Relaxed structures: In8SeS7

In In8SeS7, one S atom in 14 (site 4 of 7) was replaced by O, Cl or As. All runs used one cell of 32 atoms, in which the atoms and the lattice relaxed.

In8SeS7 (Pm), relaxed in r2SCAN:
{"group": "Pm", "cell": {"a": 4.73, "b": 3.984, "c": 21.408, "beta": 90.23}, "sites": [["In", "1a", 0.1028, 0, 0.9408], ["In", "1a", 0.1239, 0, 0.44], ["In", "1a", 0.8706, 0, 0.0615], ["In", "1a", 0.8787, 0, 0.5589], ["In", "1b", 0.3715, 0.5, 0.1915], ["In", "1b", 0.3812, 0.5, 0.6883], ["In", "1b", 0.6213, 0.5, 0.3103], ["In", "1b", 0.6323, 0.5, 0.8068], ["S", "1a", 0.041, 0, 0.1735], ["S", "1a", 0.0498, 0, 0.6708], ["S", "1a", 0.9521, 0, 0.3283], ["S", "1a", 0.9631, 0, 0.8263], ["S", "1b", 0.454, 0.5, 0.4221], ["S", "1b", 0.5394, 0.5, 0.0798], ["S", "1b", 0.5482, 0.5, 0.5766], ["Se", "1b", 0.4701, 0.5, 0.9244]]}

In8SeS7 (Pm), relaxed in PBEsol:
{"group": "Pm", "cell": {"a": 4.395, "b": 3.972, "c": 21.452, "beta": 90.14}, "sites": [["In", "1a", 0.092, 0, 0.9403], ["In", "1a", 0.1226, 0, 0.4398], ["In", "1a", 0.877, 0, 0.0624], ["In", "1a", 0.8807, 0, 0.5591], ["In", "1b", 0.3763, 0.5, 0.1913], ["In", "1b", 0.3822, 0.5, 0.6879], ["In", "1b", 0.6209, 0.5, 0.3106], ["In", "1b", 0.6292, 0.5, 0.8068], ["S", "1a", 0.0099, 0, 0.1765], ["S", "1a", 0.0161, 0, 0.6732], ["S", "1a", 0.987, 0, 0.3258], ["S", "1a", 0.9952, 0, 0.8239], ["S", "1b", 0.4883, 0.5, 0.4247], ["S", "1b", 0.5083, 0.5, 0.0772], ["S", "1b", 0.5149, 0.5, 0.574], ["Se", "1b", 0.4994, 0.5, 0.9265]]}

In8SeS7 (Pm), relaxed in r2SCAN+D3(BJ)-ATM:
{"group": "Pm", "cell": {"a": 4.57, "b": 3.976, "c": 21.454, "beta": 90.19}, "sites": [["In", "1a", 0.3723, 0, 0.1916], ["In", "1a", 0.3802, 0, 0.6884], ["In", "1a", 0.6225, 0, 0.3102], ["In", "1a", 0.6323, 0, 0.8066], ["In", "1b", 0.1002, 0.5, 0.9408], ["In", "1b", 0.1247, 0.5, 0.4401], ["In", "1b", 0.8718, 0.5, 0.0617], ["In", "1b", 0.8782, 0.5, 0.5588], ["S", "1a", 0.4694, 0, 0.4229], ["S", "1a", 0.5255, 0, 0.079], ["S", "1a", 0.5332, 0, 0.5758], ["S", "1b", 0.027, 0.5, 0.1745], ["S", "1b", 0.0346, 0.5, 0.6716], ["S", "1b", 0.9678, 0.5, 0.3275], ["S", "1b", 0.9773, 0.5, 0.8255], ["Se", "1a", 0.4832, 0, 0.9249]]}

In8SeS7 (Pm), relaxed in HSE06:
{"group": "Pm", "cell": {"a": 4.902, "b": 3.977, "c": 21.207, "beta": 90.32}, "sites": [["In", "1a", 0.371, 0, 0.191], ["In", "1a", 0.3838, 0, 0.688], ["In", "1a", 0.6181, 0, 0.3106], ["In", "1a", 0.6319, 0, 0.8073], ["In", "1b", 0.1054, 0.5, 0.9407], ["In", "1b", 0.1215, 0.5, 0.4396], ["In", "1b", 0.8693, 0.5, 0.0614], ["In", "1b", 0.8805, 0.5, 0.5593], ["S", "1a", 0.4347, 0, 0.4212], ["S", "1a", 0.5559, 0, 0.0806], ["S", "1a", 0.5668, 0, 0.5775], ["S", "1b", 0.0575, 0.5, 0.1722], ["S", "1b", 0.0689, 0.5, 0.67], ["S", "1b", 0.9324, 0.5, 0.3291], ["S", "1b", 0.9467, 0.5, 0.8273], ["Se", "1a", 0.4557, 0, 0.9241]]}

In8SeS7 (Pm), relaxed in r2SCAN0:
{"group": "Pm", "cell": {"a": 4.798, "b": 3.957, "c": 21.173, "beta": 90.26}, "sites": [["In", "1a", 0.1066, 0, 0.941], ["In", "1a", 0.125, 0, 0.4401], ["In", "1a", 0.8681, 0, 0.0612], ["In", "1a", 0.8773, 0, 0.5588], ["In", "1b", 0.3693, 0.5, 0.1916], ["In", "1b", 0.3799, 0.5, 0.6885], ["In", "1b", 0.6222, 0.5, 0.3102], ["In", "1b", 0.6339, 0.5, 0.8067], ["S", "1a", 0.0494, 0, 0.1726], ["S", "1a", 0.0589, 0, 0.6701], ["S", "1a", 0.9426, 0, 0.329], ["S", "1a", 0.9544, 0, 0.8271], ["S", "1b", 0.4446, 0.5, 0.4214], ["S", "1b", 0.5482, 0.5, 0.0806], ["S", "1b", 0.5572, 0.5, 0.5774], ["Se", "1b", 0.4623, 0.5, 0.9239]]}

O substituting for S (site 4 of 7) in In8SeS7 (Pm), 1 in 14, relaxed in r2SCAN:
32
Lattice="-4.7518 3.9503 0.0245 4.7518 3.9503 -0.0245 0.1184 3.9503 -21.2175" pbc="T T T"
In -4.274 7.949 -19.972
In 0.478 7.853 -19.996
Se -2.566 5.926 -19.736
Se 2.281 5.926 -19.64
S -0.16 3.969 -17.553
S -0.16 7.882 -17.553
In -1.764 5.926 -17.179
In 3.031 5.926 -17.131
In -2.922 5.926 -14.619
In 1.835 5.926 -14.609
S 0.258 3.951 -14.246
S 0.258 7.9 -14.246
S -2.103 5.926 -12.234
S 2.646 5.926 -12.225
In -0.525 3.953 -11.839
In -0.525 7.898 -11.839
In 0.671 3.952 -9.307
In 0.671 7.899 -9.307
S -2.501 5.926 -8.932
S 2.241 5.926 -8.902
S -0.124 3.946 -6.918
S -0.124 7.905 -6.918
In -1.684 5.926 -6.541
In 3.048 5.926 -6.497
In -2.928 5.926 -4.047
In 1.997 5.926 -3.869
S 0.345 4.005 -3.612
S 0.345 7.846 -3.612
O -1.731 1.975 -1.986
S -2.148 5.926 -1.671
In 4.014 4.134 -1.371
In -0.738 3.767 -1.346

O substituting for S (site 4 of 7) in In8SeS7 (Pm), 1 in 14, relaxed in PBEsol (doubtful: it relaxed to a cell whose proportions differ from the given one's by over 8%):
32
Lattice="-4.4018 3.9417 0.0256 4.4018 3.9417 -0.0256 0.1141 3.9417 -21.3243" pbc="T T T"
In -4 7.915 -20.058
In 0.401 7.851 -20.084
Se -2.242 5.913 -19.825
Se 2.249 5.913 -19.789
S -0.002 3.961 -17.589
S -0.002 7.864 -17.589
In -1.642 5.913 -17.233
In 2.795 5.913 -17.227
In -2.692 5.913 -14.666
In 1.717 5.913 -14.68
S 0.096 3.946 -14.365
S 0.096 7.879 -14.365
S -2.091 5.913 -12.228
S 2.315 5.913 -12.241
In -0.466 3.944 -11.906
In -0.466 7.881 -11.906
In 0.615 3.944 -9.353
In 0.615 7.882 -9.353
S -2.166 5.913 -9.029
S 2.233 5.913 -9.013
S 0.042 3.94 -6.91
S 0.042 7.885 -6.91
In -1.563 5.913 -6.585
In 2.813 5.913 -6.552
In -2.679 5.913 -4.056
In 1.854 5.913 -3.919
S 0.175 3.995 -3.712
S 0.175 7.83 -3.712
O -1.724 1.971 -1.941
S -2.138 5.913 -1.617
In -0.67 3.751 -1.362
In 3.732 4.132 -1.387

O substituting for S (site 4 of 7) in In8SeS7 (Pm), 1 in 14, relaxed in r2SCAN+D3(BJ)-ATM:
32
Lattice="-4.5858 3.943 0.0236 4.5858 3.943 -0.0236 0.1103 3.943 -21.2829" pbc="T T T"
In 0.448 7.845 -20.06
In -4.138 7.927 -20.037
Se -2.418 5.914 -19.794
Se 2.261 5.914 -19.713
S -0.091 3.962 -17.593
S -0.091 7.867 -17.593
In -1.704 5.914 -17.219
In 2.923 5.914 -17.182
In -2.821 5.914 -14.661
In 1.768 5.914 -14.658
S 0.179 3.944 -14.306
S 0.179 7.885 -14.306
S -2.099 5.914 -12.251
S 2.485 5.914 -12.249
In -0.507 3.945 -11.874
In -0.507 7.884 -11.874
In 0.649 3.944 -9.34
In 0.649 7.885 -9.34
S -2.345 5.914 -8.975
S 2.233 5.914 -8.953
S -0.049 3.939 -6.926
S -0.049 7.89 -6.926
In -1.621 5.914 -6.56
In 2.94 5.914 -6.521
In -2.821 5.914 -4.06
In 1.925 5.914 -3.894
S 0.264 3.998 -3.65
S 0.264 7.831 -3.65
O -1.729 1.971 -1.967
S -2.147 5.914 -1.654
In 3.867 4.127 -1.372
In -0.718 3.759 -1.348

O substituting for S (site 4 of 7) in In8SeS7 (Pm), 1 in 14, relaxed in HSE06:
32
Lattice="-4.9393 3.9411 0.0252 4.9393 3.9411 -0.0252 0.1275 3.9411 -21.0049" pbc="T T T"
In 0.503 7.828 -19.787
In -4.436 7.936 -19.761
Se 2.194 9.853 -19.563
Se 2.29 5.912 -19.433
S -0.255 3.959 -17.392
S -0.255 7.864 -17.392
In -1.842 5.912 -17.025
In 3.146 5.912 -16.965
In -3.027 5.912 -14.472
In 1.92 5.912 -14.452
S 0.366 3.941 -14.086
S 0.366 7.882 -14.086
S -2.086 5.912 -12.139
S 2.848 5.912 -12.119
In -0.535 3.944 -11.728
In -0.535 7.879 -11.728
In 0.685 3.943 -9.203
In 0.685 7.88 -9.203
S -2.699 5.912 -8.827
S 2.228 5.912 -8.785
S -0.23 3.935 -6.864
S -0.23 7.888 -6.864
In -1.768 5.912 -6.487
In 3.158 5.912 -6.431
In -3.044 5.912 -4.003
In 2.084 5.912 -3.81
S 0.455 3.995 -3.542
S 0.455 7.828 -3.542
O -1.713 1.971 -2.003
S -2.129 5.912 -1.682
In 4.189 4.122 -1.366
In -0.75 3.76 -1.341

O substituting for S (site 4 of 7) in In8SeS7 (Pm), 1 in 14, relaxed in r2SCAN0:
32
Lattice="-4.8234 3.9213 0.0247 4.8234 3.9213 -0.0247 0.1224 3.9213 -20.9771" pbc="T T T"
In 0.499 7.791 -19.774
In -4.325 7.895 -19.749
Se 2.18 9.803 -19.534
Se 2.276 5.882 -19.402
S -0.206 3.94 -17.37
S -0.206 7.824 -17.37
In -1.786 5.882 -16.991
In 3.085 5.882 -16.932
In -2.971 5.882 -14.462
In 1.857 5.882 -14.445
S 0.306 3.921 -14.07
S 0.306 7.843 -14.07
S -2.088 5.882 -12.117
S 2.73 5.882 -12.101
In -0.538 3.924 -11.702
In -0.538 7.84 -11.702
In 0.687 3.922 -9.202
In 0.687 7.842 -9.202
S -2.582 5.882 -8.816
S 2.229 5.882 -8.782
S -0.171 3.915 -6.852
S -0.171 7.849 -6.852
In -1.705 5.882 -6.464
In 3.099 5.882 -6.417
In -2.984 5.882 -4.006
In 2.026 5.882 -3.817
S 0.396 3.976 -3.546
S 0.396 7.788 -3.546
O -1.714 1.961 -1.987
S -2.133 5.882 -1.671
In 4.07 4.103 -1.355
In -0.754 3.74 -1.33

Cl substituting for S (site 4 of 7) in In8SeS7 (Pm), 1 in 14, relaxed in r2SCAN:
32
Lattice="-4.4892 4.0017 -0.0035 4.4892 4.0017 0.0035 0.0002 4.0017 -22.0042" pbc="T T T"
In -4.13 8.016 -20.543
In 0.359 7.991 -20.54
Se -2.287 6.003 -20.308
Se 2.209 6.003 -20.299
S -0.086 4.003 -18.018
S -0.086 8.003 -18.018
In -1.68 6.003 -17.694
In 2.809 6.003 -17.69
In -2.783 6.003 -15.113
In 1.714 6.003 -15.106
S 0.127 4.003 -14.743
S 0.127 8.002 -14.743
S -2.127 6.003 -12.663
S 2.369 6.003 -12.658
In -0.543 4.004 -12.309
In -0.543 8.001 -12.309
In 0.516 4.006 -9.711
In 0.516 7.999 -9.711
S -2.396 6.003 -9.324
S 2.115 6.003 -9.347
S -0.13 4.022 -7.243
S -0.13 7.983 -7.243
In -1.771 6.003 -6.886
In 2.835 6.003 -6.944
In 1.499 6.003 -4.49
In -2.751 6.003 -4.24
S 0.089 3.976 -3.898
S 0.089 8.029 -3.898
Cl 2.354 6.003 -1.878
S -2.113 6.003 -1.787
In -0.329 4.115 -1.359
In -0.329 7.891 -1.359

Cl substituting for S (site 4 of 7) in In8SeS7 (Pm), 1 in 14, relaxed in PBEsol (doubtful: it relaxed to a cell whose proportions differ from the given one's by over 8%):
32
Lattice="-4.1682 3.9801 0.0006 4.1682 3.9801 -0.0006 0.0203 3.9801 -22.1426" pbc="T T T"
In 0.161 4.001 -20.683
In 0.161 7.94 -20.683
Se 2.13 5.97 -20.471
Se -2.043 5.97 -20.445
S 0.052 3.98 -18.123
S 0.052 7.961 -18.123
In -1.603 5.97 -17.797
In 2.552 5.97 -17.82
In -2.513 5.97 -15.174
In 1.669 5.97 -15.182
S 0.01 3.982 -14.894
S 0.01 7.958 -14.894
S -2.079 5.97 -12.687
S 2.095 5.97 -12.692
In -0.418 3.982 -12.404
In -0.418 7.958 -12.404
In 0.436 3.981 -9.757
In 0.436 7.959 -9.757
S 2.108 5.97 -9.487
S -2.078 5.97 -9.424
S 0.023 4 -7.241
S 0.023 7.941 -7.241
In 2.604 5.97 -7.036
In -1.696 5.97 -6.932
In 1.493 5.97 -4.494
In -2.476 5.97 -4.238
S -0.026 3.958 -3.948
S -0.026 7.982 -3.948
Cl 2.092 5.97 -1.78
S -2.058 5.97 -1.736
In -0.175 4.067 -1.393
In -0.175 7.873 -1.393

Cl substituting for S (site 4 of 7) in In8SeS7 (Pm), 1 in 14, relaxed in r2SCAN+D3(BJ)-ATM:
32
Lattice="-4.28 3.9949 -0.0036 4.28 3.9949 0.0036 -0.0002 3.9949 -22.1834" pbc="T T T"
In 0.232 4.013 -20.724
In 0.232 7.971 -20.724
Se -2.137 5.992 -20.471
Se 2.146 5.992 -20.479
S -0.015 3.995 -18.173
S -0.015 7.99 -18.173
In -1.63 5.992 -17.833
In 2.641 5.992 -17.841
In -2.617 5.992 -15.223
In 1.671 5.992 -15.223
S 0.055 3.996 -14.883
S 0.055 7.989 -14.883
S -2.09 5.992 -12.747
S 2.191 5.992 -12.747
In -0.478 3.995 -12.415
In -0.478 7.99 -12.415
In 0.465 3.998 -9.789
In 0.465 7.986 -9.789
S 2.094 5.992 -9.464
S -2.21 5.992 -9.414
S -0.049 4.015 -7.29
S -0.049 7.97 -7.29
In 2.675 5.992 -7.025
In -1.721 5.992 -6.941
In 1.489 5.992 -4.506
In -2.583 5.992 -4.262
S 0.02 3.972 -3.932
S 0.02 8.013 -3.932
S -2.07 5.992 -1.774
Cl 2.18 5.992 -1.807
In -0.245 4.099 -1.383
In -0.246 7.886 -1.383

Cl substituting for S (site 4 of 7) in In8SeS7 (Pm), 1 in 14, relaxed in HSE06:
32
Lattice="-4.6878 3.9832 -0.0017 4.6878 3.9832 0.0017 0.0086 3.9832 -21.7302" pbc="T T T"
In -4.247 7.979 -20.261
In 0.441 7.954 -20.259
Se -2.438 5.975 -20.042
Se 2.256 5.975 -20.026
S -0.158 3.985 -17.779
S -0.158 7.965 -17.779
In -1.727 5.975 -17.47
In 2.963 5.975 -17.462
In -2.929 5.975 -14.928
In 1.769 5.975 -14.922
S 0.21 3.986 -14.53
S 0.21 7.964 -14.53
S -2.146 5.975 -12.522
S 2.552 5.975 -12.52
In -0.592 3.986 -12.15
In -0.592 7.963 -12.15
In 0.564 3.987 -9.595
In 0.564 7.963 -9.595
S -2.578 5.975 -9.196
S 2.13 5.975 -9.224
S -0.213 4.002 -7.181
S -0.213 7.948 -7.181
In 2.962 5.975 -6.864
In -1.819 5.975 -6.804
In 1.543 5.975 -4.452
In -2.893 5.975 -4.196
S 0.177 3.953 -3.845
S 0.177 7.996 -3.845
Cl 2.537 5.975 -1.916
S -2.128 5.975 -1.793
In -0.386 4.097 -1.333
In -0.386 7.853 -1.333

As substituting for S (site 4 of 7) in In8SeS7 (Pm), 1 in 14, relaxed in r2SCAN:
32
Lattice="-4.588 4.0115 -0.0287 4.588 4.0115 0.0287 -0.1277 4.0115 -21.6244" pbc="T T T"
In -4.215 8.009 -20.358
In 0.373 8.037 -20.329
Se -2.449 6.017 -19.986
Se 2.124 6.017 -19.997
S -0.187 4.003 -17.848
S -0.187 8.031 -17.848
In -1.738 6.017 -17.427
In 2.826 6.017 -17.425
In -2.895 6.017 -14.883
In 1.691 6.017 -14.865
S 0.128 4.01 -14.511
S 0.128 8.024 -14.511
S -2.171 6.017 -12.474
S 2.414 6.017 -12.456
In -0.611 4.009 -12.089
In -0.611 8.025 -12.089
In 0.492 4.009 -9.516
In 0.492 8.025 -9.516
S -2.535 6.017 -9.163
S 2.047 6.017 -9.152
S -0.262 4 -7.115
S -0.262 8.034 -7.115
In -1.8 6.017 -6.742
In 2.723 6.017 -6.715
In -2.918 6.017 -4.17
In 1.669 6.017 -4.115
S 0.075 3.978 -3.8
S 0.075 8.056 -3.8
S -2.163 6.017 -1.741
As 2.291 6.017 -1.538
In -0.587 4.044 -1.364
In 4.001 3.979 -1.335

As substituting for S (site 4 of 7) in In8SeS7 (Pm), 1 in 14, relaxed in PBEsol (doubtful: it relaxed to a cell whose proportions differ from the given one's by over 8%):
32
Lattice="-4.2145 3.9818 -0.0083 4.2145 3.9818 0.0083 -0.0198 3.9818 -21.8243" pbc="T T T"
In 0.215 3.997 -20.454
In 0.215 7.948 -20.454
Se -2.08 5.973 -20.248
Se 2.108 5.973 -20.226
S 0.014 3.973 -17.926
S 0.014 7.972 -17.926
In -1.634 5.973 -17.604
In 2.576 5.973 -17.596
In -2.574 5.973 -14.993
In 1.635 5.973 -14.984
S 0.009 3.979 -14.686
S 0.009 7.966 -14.686
S -2.094 5.973 -12.529
S 2.116 5.973 -12.52
In -0.465 3.98 -12.203
In -0.465 7.965 -12.203
In 0.468 3.982 -9.593
In 0.468 7.964 -9.593
S -2.117 5.973 -9.298
S 2.093 5.973 -9.29
S -0.025 3.971 -7.13
S -0.025 7.974 -7.13
In -1.631 5.973 -6.822
In 2.506 5.973 -6.795
In -2.575 5.973 -4.216
In 1.709 5.973 -4.121
S -0.018 3.96 -3.939
S -0.018 7.985 -3.939
S -2.088 5.973 -1.732
As 2.02 5.973 -1.46
In -0.342 4.063 -1.447
In -0.342 7.883 -1.447

As substituting for S (site 4 of 7) in In8SeS7 (Pm), 1 in 14, relaxed in r2SCAN+D3(BJ)-ATM:
32
Lattice="-4.3541 3.997 -0.0171 4.3541 3.997 0.0171 -0.0654 3.997 -21.8226" pbc="T T T"
In -4.056 7.995 -20.496
In 0.298 7.993 -20.479
Se -2.213 5.995 -20.193
Se 2.114 5.995 -20.197
S -0.067 3.989 -17.968
S -0.067 8.002 -17.968
In -1.664 5.995 -17.587
In 2.68 5.995 -17.584
In -2.702 5.995 -15.007
In 1.648 5.995 -14.995
S 0.061 3.995 -14.656
S 0.061 7.996 -14.656
S -2.116 5.995 -12.565
S 2.234 5.995 -12.553
In -0.528 3.995 -12.195
In -0.528 7.996 -12.195
In 0.481 3.996 -9.601
In 0.481 7.995 -9.601
S -2.284 5.995 -9.267
S 2.063 5.995 -9.252
S -0.127 3.985 -7.163
S -0.127 8.005 -7.163
In -1.692 5.995 -6.81
In 2.592 5.995 -6.777
In -2.72 5.995 -4.224
In 1.673 5.995 -4.137
S 0.011 3.968 -3.891
S 0.011 8.023 -3.891
S -2.118 5.995 -1.759
As 2.098 5.995 -1.507
In 3.905 3.933 -1.403
In -0.449 4.061 -1.42
